Relaxed structures: HgAlTeI

In HgAlTeI, every Te atom was replaced by S or Se. Each began in the structure of HgAlTeI, and the atoms and the lattice relaxed within its symmetry.

HgAlTeI (P3m1), relaxed in PBEsol (VASP) (doubtful: it relaxed to a cell whose proportions differ from the given one's by over 8%):
{"group": "P3m1", "cell": {"a": 4.109, "c": 9.509}, "sites": [["Al", "1c", "2/3", "1/3", 0.4239], ["Hg", "1a", 0, 0, 0.9832], ["I", "1c", "2/3", "1/3", 0.6849], ["Te", "1b", "1/3", "2/3", 0.294]]}

HgAlTeI (P3m1), relaxed in r2SCAN (VASP):
{"group": "P3m1", "cell": {"a": 4.15, "c": 10.058}, "sites": [["Al", "1c", "2/3", "1/3", 0.4265], ["Hg", "1a", 0, 0, 0.9806], ["I", "1c", "2/3", "1/3", 0.6722], ["Te", "1b", "1/3", "2/3", 0.3068]]}

HgAlTeI (P3m1), relaxed in BEEF-vdW (VASP):
{"group": "P3m1", "cell": {"a": 4.233, "c": 11.337}, "sites": [["Al", "1c", "2/3", "1/3", 0.4309], ["Hg", "1a", 0, 0, 0.9805], ["I", "1c", "2/3", "1/3", 0.6504], ["Te", "1b", "1/3", "2/3", 0.3242]]}

HgAlSI (P3m1), relaxed in HSE06 (VASP):
{"group": "P3m1", "cell": {"a": 3.767, "c": 10.616}, "sites": [["Al", "1a", 0, 0, 0.5796], ["Hg", "1b", "1/3", "2/3", 0.0196], ["I", "1a", 0, 0, 0.3493], ["S", "1c", "2/3", "1/3", 0.6655]]}

HgAlSI (P3m1), relaxed in r2SCAN (VASP):
{"group": "P3m1", "cell": {"a": 3.766, "c": 9.902}, "sites": [["Al", "1c", "2/3", "1/3", 0.4142], ["Hg", "1a", 0, 0, 0.9873], ["I", "1c", "2/3", "1/3", 0.6619], ["S", "1b", "1/3", "2/3", 0.3225]]}

HgAlSI (P3m1), relaxed in BEEF-vdW (VASP):
{"group": "P3m1", "cell": {"a": 3.826, "c": 10.918}, "sites": [["Al", "1c", "2/3", "1/3", 0.4175], ["Hg", "1a", 0, 0, 0.9912], ["I", "1c", "2/3", "1/3", 0.6436], ["S", "1b", "1/3", "2/3", 0.3337]]}

HgAlSeI (P3m1), relaxed in PBEsol (VASP) (doubtful: it relaxed to a cell whose proportions differ from the given one's by over 8%):
{"group": "P3m1", "cell": {"a": 3.85, "c": 9.596}, "sites": [["Al", "1a", 0, 0, 0.5806], ["Hg", "1b", "1/3", "2/3", 0.0164], ["I", "1a", 0, 0, 0.3237], ["Se", "1c", "2/3", "1/3", 0.6933]]}

HgAlSeI (P3m1), relaxed in r2SCAN (VASP):
{"group": "P3m1", "cell": {"a": 3.893, "c": 9.991}, "sites": [["Al", "1a", 0, 0, 0.5803], ["Hg", "1b", "1/3", "2/3", 0.0149], ["I", "1a", 0, 0, 0.3343], ["Se", "1c", "2/3", "1/3", 0.6845]]}

HgAlSeI (P3m1), relaxed in BEEF-vdW (VASP):
{"group": "P3m1", "cell": {"a": 3.969, "c": 11.116}, "sites": [["Al", "1c", "2/3", "1/3", 0.4235], ["Hg", "1a", 0, 0, 0.9876], ["I", "1c", "2/3", "1/3", 0.6462], ["Se", "1b", "1/3", "2/3", 0.3287]]}

HgAlSeI (P3m1), held on the lattice of HgAlTeI, relaxed in HSE06 (VASP):
{"group": "P3m1", "cell": {"a": 4.156, "c": 10.732}, "sites": [["Al", "1a", 0, 0, 0.5792], ["Hg", "1b", "1/3", "2/3", 0.0186], ["I", "1a", 0, 0, 0.3502], ["Se", "1c", "2/3", "1/3", 0.666]]}

HgAlSeI (P3m1), held on the lattice of HgAlTeI, relaxed in PBEsol (VASP) (doubtful: it relaxed to a cell whose proportions differ from the given one's by over 8%):
{"group": "P3m1", "cell": {"a": 4.109, "c": 9.508}, "sites": [["Al", "1c", "2/3", "1/3", 0.4143], ["Hg", "1a", 0, 0, 0.9845], ["I", "1c", "2/3", "1/3", 0.6749], ["Se", "1b", "1/3", "2/3", 0.3123]]}

HgAlSeI (P3m1), held on the lattice of HgAlTeI, relaxed in r2SCAN (VASP):
{"group": "P3m1", "cell": {"a": 4.15, "c": 10.058}, "sites": [["Al", "1c", "2/3", "1/3", 0.4164], ["Hg", "1a", 0, 0, 0.9848], ["I", "1c", "2/3", "1/3", 0.6619], ["Se", "1b", "1/3", "2/3", 0.323]]}

HgAlSeI (P3m1), held on the lattice of HgAlTeI, relaxed in BEEF-vdW (VASP):
{"group": "P3m1", "cell": {"a": 4.233, "c": 11.338}, "sites": [["Al", "1a", 0, 0, 0.5783], ["Hg", "1b", "1/3", "2/3", 0.0133], ["I", "1a", 0, 0, 0.359], ["Se", "1c", "2/3", "1/3", 0.6634]]}
